KMnZn3F9 (P-6c2)

The starting structure is that of RbBe3ZnF9 (P-6c2), with Zn replaced by Mn, Be replaced by Zn, and Rb replaced by K.

VASP relaxed the atoms and the lattice in PBE+U, with PBE PAW potentials (F, K_sv, Mn_pv, Zn), a 520 eV cutoff, Gaussian smearing of 0.05 eV, U = 3.9 eV on Mn d and 4×4×2 k-points along the computed cell's own vectors. r2SCAN was run once at that geometry, with no U, from the same starting spins. The spins are collinear and spin–orbit coupling is left out, so no moment has an orbital part. An atom's moment is the part within a sphere round it, so the atoms' moments needn't add up to the cell's. In a test, such moments on V to Ni lay typically 0.2 to 0.4 μB from measured ordered moments. In a test, a search of spin orders like the one below ended with antiparallel spins for three in four known antiferromagnets, and with parallel ones for seven in eight ferromagnets.

Computing times, on virtual CPUs of a shared Intel Xeon server
Method | k-points | Work | Runs | Total CPU time
PBE+U (VASP) | 4×4×2 | 1 cell of 28 atoms, relaxed | 3 | 2.2 h
r2SCAN (VASP) | 4×4×2 | 1 cell of 28 atoms, fixed geometry | 1 | 1.7 h
A total includes any relaxation, mostly from another method's geometry, and further runs for band edges, spin states, other properties or references, whose cells and meshes can differ.

The PBE+U formation energy is against the pure elements, each relaxed by the same method but with no U on Mn. It includes the fitted corrections of Wang et al. (2021) that the Materials Project uses: −0.462 eV for each F and −1.668 eV for each Mn. In a test on known compounds, such values lay typically 0.05 eV per atom from measured enthalpies, and over 0.18 in one case of ten. It doesn't show whether the crystal is stable against other compounds.

The crystal is hexagonal (P-6c2). Its 28-atom cell in fractional coordinates:
a, b, c = 7.167, 7.167, 11.678 Å; α, β, γ = 90°, 90°, 120°
F 0.4048 0.2924 0.6066
F 0.8876 0.5952 0.6066
F 0.7076 0.1124 0.6066
F 0.7076 0.5952 0.3934
F 0.6106 0.8878 0.25
F 0.2773 0.3894 0.25
F 0.1122 0.7227 0.25
F 0.1122 0.3894 0.75
F 0.2773 0.8878 0.75
F 0.6106 0.7227 0.75
F 0.7076 0.5952 0.1066
F 0.8876 0.2924 0.3934
F 0.4048 0.1124 0.3934
F 0.4048 0.1124 0.1066
F 0.8876 0.2924 0.1066
F 0.4048 0.2924 0.8934
F 0.8876 0.5952 0.8934
F 0.7076 0.1124 0.8934
K 0 0 0.5
K 0 0 0
Mn 0.6667 0.3333 0.5
Mn 0.6667 0.3333 0
Zn 0.5824 0.6019 0.25
Zn 0.5824 0.9805 0.75
Zn 0.0195 0.6019 0.75
Zn 0.3981 0.4176 0.75
Zn 0.3981 0.9805 0.25
Zn 0.0195 0.4176 0.25

Spin moments in μB, in the same order of atoms:
PBE+U: 0.02 0.02 0.02 0.02 0.00 0.00 0.00 0.00 0.00 0.00 0.02 0.02 0.02 0.02 0.02 0.02 0.02 0.02 0.00 0.00 4.68 4.68 0.00 0.00 0.00 0.00 0.00 0.00
r2SCAN: 0.02 0.02 0.02 0.02 0.00 0.00 0.00 0.00 0.00 0.00 0.02 0.02 0.02 0.02 0.02 0.02 0.02 0.02 0.00 0.00 4.63 4.63 0.01 0.01 0.01 0.01 0.01 0.01

Property | Method and value
Net spin moment of the 28-atom cell | PBE+U gives 10.00 μB, r2SCAN gives 9.99 μB
Formation energy | PBE+U gives −2.710 eV/atom
Volume | PBE+U gives 18.55 Å³ per atom

In PBE+U the state given has parallel spins, and a gap at the computed k-points. Its spins started with sizes of 5 μB on Mn. The crystal was first relaxed from a start with parallel spins, and one other pattern of signs was then tried at that geometry. The first state is the one given. The other had antiparallel spins that cancel, and lay within 1 meV per atom of Mn of it, above or below. So small a difference leaves the true order open. The relaxation kept the symmetry of the atoms and their starting spins. Any distortions of under 0.02 Å were then averaged out.